Relaxed structures: H3CdSI3

Sheets with different numbers of layers were taken from layered H3CdSI3, stacked as in the bulk. Each sheet stands free in vacuum, and its atoms and in-plane lattice relaxed.

H3CdSI3 (P1), relaxed in HSE06+D3 (VASP):
8
Lattice="4.6494 0.1017 0.1742 -0.2617 7.2515 0.5571 -0.2913 -2.1728 7.0269" pbc="T T T"
I 4.353 0.479 2.717
H 1.559 2.056 3.325
S 1.761 3.305 3.854
H 2.702 2.918 4.802
H 0.754 3.123 4.798
I 1.901 -1.061 5.69
I 4.012 2.471 6.801
Cd 3.942 5.166 7.603

H3CdSI3 (P1), relaxed in rVV10 (our DFT code):
8
Lattice="4.6622 0.1192 0.1777 -0.2352 6.9101 0.7589 -0.2971 -1.8627 6.9036" pbc="T T T"
I 4.336 0.543 2.756
H 1.582 2.107 3.325
S 1.773 3.359 3.899
H 2.723 2.928 4.848
H 0.759 3.115 4.851
I 1.915 -0.796 5.526
I 4.047 2.397 6.87
Cd 3.992 5.126 7.704

A sheet of H3CdSI3 (P1), 1 layer, relaxed in HSE06+D3 (VASP):
8
Lattice="8.8446 -0.1969 0 -0.1559 4.5414 0 0 0 16.4235" pbc="T T F"
I 6.861 0.01 6.671
I 2.26 -0.048 6.822
H 8.211 1.356 8.052
H 0.874 3.028 8.106
Cd 4.586 -0.006 8.276
H 7.813 3.222 8.448
S 8.714 2.304 8.952
I 4.671 2.268 10.04

A sheet of H3CdSI3 (P1), 1 layer, relaxed in rVV10 (our DFT code):
8
Lattice="8.7617 -0.1578 0 -0.1358 4.4797 0 0 0 16.4235" pbc="T T F"
I 6.843 0.042 6.592
I 2.184 -0.009 6.791
H 8.111 1.347 8.053
H 0.877 2.977 8.131
Cd 4.549 0.026 8.239
H 7.733 3.219 8.488
S 8.632 2.281 9
I 4.702 2.27 10.072

A sheet of H3CdSI3 (P1), 1 layer, relaxed in r2SCAN+D3(BJ) (our DFT code):
8
Lattice="8.7441 -0.1857 0 -0.15 4.4685 0 0 0 16.4235" pbc="T T F"
I 6.802 0.028 6.643
I 2.202 -0.039 6.802
H 8.094 1.325 8.041
H 0.876 2.99 8.097
Cd 4.532 0.009 8.252
H 7.728 3.176 8.517
S 8.637 2.244 8.978
I 4.628 2.246 10.037

A sheet of H3CdSI3 (P1), 2 layers, relaxed in HSE06+D3 (VASP):
16
Lattice="9.0919 -0.1589 0 -0.1393 4.5955 0 0 0 21.7739" pbc="T T F"
I 7.18 0.063 6.517
I 2.261 4.538 6.803
Cd 4.841 -0.007 8.03
H 8.493 1.454 7.986
H 0.935 3.025 8.094
H 8.117 3.35 8.262
S 8.952 2.424 8.875
I 5.043 2.3 9.752
I 2.376 0.02 12.099
I 7.044 0.023 12.691
H 3.926 1.437 13.323
H 5.448 2.885 13.504
H 3.498 3.316 13.646
Cd 0.345 0.053 14.017
S 4.366 2.391 14.226
I 0.653 2.372 15.708

A sheet of H3CdSI3 (P1), 2 layers, relaxed in rVV10 (our DFT code):
16
Lattice="9.0497 -0.1276 0 -0.1234 4.5605 0 0 0 21.7739" pbc="T T F"
I 7.269 0.086 6.663
I 2.163 4.518 6.966
Cd 4.819 0.034 8.063
H 8.449 1.433 8.247
H 0.956 2.957 8.382
H 8.103 3.338 8.573
S 8.927 2.385 9.19
I 5.068 2.321 9.847
I 2.344 0.064 11.802
I 6.991 0.107 12.522
H 3.817 1.439 13.119
H 5.408 2.838 13.291
H 3.468 3.349 13.423
Cd 0.366 0.047 13.839
S 4.306 2.393 14.04
I 0.789 2.356 15.569

A sheet of H3CdSI3 (P1), 2 layers, relaxed in r2SCAN+D3(BJ) (our DFT code):
16
Lattice="9.0045 -0.1426 0 -0.1307 4.5409 0 0 0 21.7739" pbc="T T F"
I 7.154 0.083 6.607
I 2.185 4.501 6.89
Cd 4.779 0.018 8.065
H 8.392 1.432 8.1
H 0.938 2.984 8.213
H 8.045 3.319 8.446
S 8.886 2.375 9.027
I 4.995 2.296 9.797
I 2.367 0.036 11.976
I 6.976 0.048 12.57
H 3.851 1.416 13.231
H 5.412 2.841 13.387
H 3.476 3.304 13.558
Cd 0.349 0.05 13.911
S 4.336 2.363 14.143
I 0.682 2.342 15.612

A sheet of H3CdSI3 (P1), 4 layers, relaxed in HSE06+D3 (VASP):
32
Lattice="9.2451 -0.0227 0 -0.0717 4.6501 0 0 0 32.4745" pbc="T T F"
I 7.341 0.233 6.307
I 2.52 0.056 6.738
H 8.698 1.658 7.752
Cd 5.013 0.129 7.856
H 1.021 3.045 7.898
H 8.36 3.575 7.986
S 9.157 2.629 8.634
I 5.337 2.462 9.538
I 2.485 0.126 11.682
I 7.175 0.151 12.525
H 3.806 1.49 13.123
H 5.533 2.575 13.112
H 3.72 3.451 13.176
Cd 0.43 0.115 13.577
S 4.421 2.479 13.89
I 0.947 2.454 15.195
I 7.396 0.102 17.46
I 2.796 0.131 18.183
H 8.699 1.466 18.892
H 1.176 2.593 18.893
H 8.603 3.427 18.978
Cd 5.278 0.096 19.283
S 0.068 2.472 19.675
I 5.752 2.433 20.918
I 2.668 0.114 23.012
I 7.471 0.157 24.012
H 5.763 2.539 24.309
H 4.024 1.477 24.392
H 3.961 3.44 24.439
Cd 0.738 0.113 25.05
S 4.683 2.465 25.128
I 1.284 2.454 26.667

A sheet of H3CdSI3 (P1), 4 layers, relaxed in rVV10 (our DFT code):
32
Lattice="9.1838 -0.0643 0 -0.0921 4.6074 0 0 0 32.4745" pbc="T T F"
I 7.448 0.171 6.668
I 2.427 0.014 7.033
Cd 4.987 0.097 8.078
H 8.663 1.547 8.232
H 1.059 2.984 8.378
H 8.338 3.471 8.491
S -0.048 2.579 9.154
I 5.296 2.407 9.827
I 2.492 0.133 11.693
I 7.041 0.155 12.562
H 3.819 1.501 13.186
H 5.486 2.757 13.32
H 3.599 3.452 13.366
Cd 0.397 0.062 13.594
S 4.345 2.478 14.066
I 0.904 2.393 15.273
I 7.401 0.07 17.293
I 2.654 0.116 18.003
H 8.701 1.452 18.817
Cd 5.193 0.016 19.05
H 1.151 2.811 18.98
H 8.44 3.395 19.012
S 0.009 2.492 19.717
I 5.635 2.34 20.754
I 2.681 0.027 22.535
I 7.429 0.099 23.491
H 4.051 1.385 23.949
H 5.76 2.569 23.981
H 3.893 3.35 24.068
Cd 0.747 -0.002 24.627
S 4.643 2.375 24.774
I 1.292 2.329 26.309

A sheet of H3CdSI3 (P1), 4 layers, relaxed in r2SCAN+D3(BJ) (our DFT code):
32
Lattice="9.2084 -0.0124 0 -0.0663 4.6057 0 0 0 32.4745" pbc="T T F"
I 7.307 0.241 6.629
I 2.411 0.076 7.043
Cd 4.922 0.155 8.106
H 8.587 1.635 8.118
H 0.969 2.988 8.253
H 8.284 3.559 8.334
S 9.069 2.606 9.01
I 5.273 2.464 9.789
I 2.433 0.147 11.738
I 7.108 0.195 12.602
H 5.462 2.527 13.147
H 3.713 1.486 13.198
H 3.665 3.451 13.222
Cd 0.391 0.13 13.656
S 4.365 2.477 13.959
I 0.944 2.449 15.262
I 7.413 0.122 17.377
I 2.771 0.161 18.086
H 8.663 1.467 18.856
H 1.182 2.572 18.873
H 8.574 3.43 18.917
Cd 5.255 0.107 19.159
S 0.066 2.467 19.656
I 5.749 2.423 20.793
I 2.757 0.091 22.693
I 7.549 0.148 23.666
H 5.831 2.432 23.993
H 4.069 1.43 24.107
H 4.047 3.395 24.097
Cd 0.831 0.098 24.743
S 4.757 2.424 24.831
I 1.386 2.415 26.365
